Trigonal Mo3PdSe8 from first principles

This crystal was modelled from PdSe2 (Pa-3) by replacing 75% of the Pd by Mo in an ordered pattern.

We optimised the atoms and lattice with plane-wave r2SCAN in our DFT code, keeping the symmetry. For comparison we relaxed it with the hybrid HSE06 (our DFT code), PBEsol (our DFT code) and the machine-learned potential SevenNet-l3i5.

Computing times, on virtual CPUs of a shared AMD EPYC server
Method | k-points | One run
r2SCAN (our DFT code) | 5×5×5 | 1.7 min on 1 CPU
r2SCAN (VASP) | 5×5×5 | not given
PBEsol (our DFT code) | 5×5×5 | 84 s on 1 CPU
r2SCAN+SOC (VASP) | 5×5×5 | not given
HSE06 (our DFT code) | 5×5×5 | 1.7 min on 12 CPUs
SevenNet-l3i5 | n/a | under 1 s on 1 CPU
One run is the wall time to compute the 12-atom cell from scratch, at fixed geometry with those k-points, plus any analysis of its bands, orbitals and charges, which differs between methods.

r2SCAN tends to overstate a metal's moments. HSE06 tends to make a metal's bands too wide and its moments too large, so a GGA is often nearer to measurement. The density of states is a broadened average over interpolated bands, and can be 20% or more from the value at the Fermi level itself. Bulk Mo3PdSe8 was computed with parallel spins. At its relaxed geometry under PBEsol, the lower of two antiparallel starts ends about 35 meV per magnetic atom higher, and no other order was tried. That test may not hold for r2SCAN, which finds much larger moments.

The crystal is trigonal, R-3 (No. 148, hexagonal axes), with a = 8.842 Å, c = 10.734 Å. Its sites are Se 18f (0.2565, 0.2549, 0.1264), 6c (0, 0, 0.3703); Mo 9e (0, 1/2, 0); Pd 3a (0, 0, 0).

Property | r2SCAN | HSE06 | PBEsol | SevenNet-l3i5
Formation energy (eV/atom) | −0.336 | −0.332 | −0.255 | −0.259
Spin moment per atom (μB) | 0.34 | 0.33 | 0.30 | n/a
Volume per atom (Å³) | 20.19 | 19.95 | 19.22 | 20.22
Bulk modulus (GPa) | n/a | n/a | n/a | 117
Density of states within 0.4 eV of E_F (states/eV per atom) | 0.30 | 0.18 | 0.60 | n/a

It has no band gap in r2SCAN, and the states at the Fermi level are mainly Se p and Mo d. It has none in HSE06 either.

At 0 K, SevenNet-l3i5 finds no imaginary vibration at the zone centre. Its r2SCAN energy of mixing from PdSe2 and MoSe2 in the Pa-3 structure is −6 meV/atom.